Relaxed structures: AgCuAl2

Films of AgCuAl2 with (110) faces were cut to different thicknesses. Each has the bulk's composition, and bare surfaces. The in-plane lattice was held at the bulk's, and all atoms relaxed.

The (110) surface of AgCuAl2 (P4mm), 5.9 Å film, relaxed in PBEsol (VASP):
12
Lattice="7.5778 0 0 0 3.9602 0 0 0 16.9605" pbc="T T F"
Al 2.878 0 6.309
Al 4.913 1.98 6.427
Ag 0.834 1.98 6.513
Cu 6.54 0 6.84
Ag 1.06 0 8.48
Al 4.729 0 8.48
Al 2.86 1.98 8.48
Cu 6.487 1.98 8.48
Cu 6.54 0 10.121
Ag 0.834 1.98 10.447
Al 4.913 1.98 10.533
Al 2.878 0 10.651
